Relaxed structures: LaPb3

In LaPb3, every La atom was replaced by Na or Ca. Each began in the structure of LaPb3, and the atoms and the lattice relaxed within its symmetry.

LaPb3 (Pm-3m), relaxed in r2SCAN+D3(BJ) (VASP):
{"group": "Pm-3m", "cell": {"a": 4.907}, "sites": [["La", "1a", 0, 0, 0], ["Pb", "3c", 0, 0.5, 0.5]]}

LaPb3 (Pm-3m), relaxed in PBE+D3(BJ) (CP2K):
{"group": "Pm-3m", "cell": {"a": 4.917}, "sites": [["La", "1a", 0, 0, 0], ["Pb", "3c", 0, 0.5, 0.5]]}

NaPb3 (Pm-3m), relaxed in PBE+D3(BJ) (CP2K):
{"group": "Pm-3m", "cell": {"a": 4.865}, "sites": [["Na", "1a", 0, 0, 0], ["Pb", "3c", 0, 0.5, 0.5]]}

CaPb3 (Pm-3m), relaxed in r2SCAN+D3(BJ) (VASP):
{"group": "Pm-3m", "cell": {"a": 4.877}, "sites": [["Ca", "1a", 0, 0, 0], ["Pb", "3c", 0, 0.5, 0.5]]}

CaPb3 (Pm-3m), relaxed in PBE+D3(BJ) (CP2K):
{"group": "Pm-3m", "cell": {"a": 4.885}, "sites": [["Ca", "1a", 0, 0, 0], ["Pb", "3c", 0, 0.5, 0.5]]}

CaPb3 (Pm-3m), held on the lattice of LaPb3, relaxed in PBE+D3(BJ) (CP2K):
{"group": "Pm-3m", "cell": {"a": 4.917}, "sites": [["Ca", "1a", 0, 0, 0], ["Pb", "3c", 0, 0.5, 0.5]]}
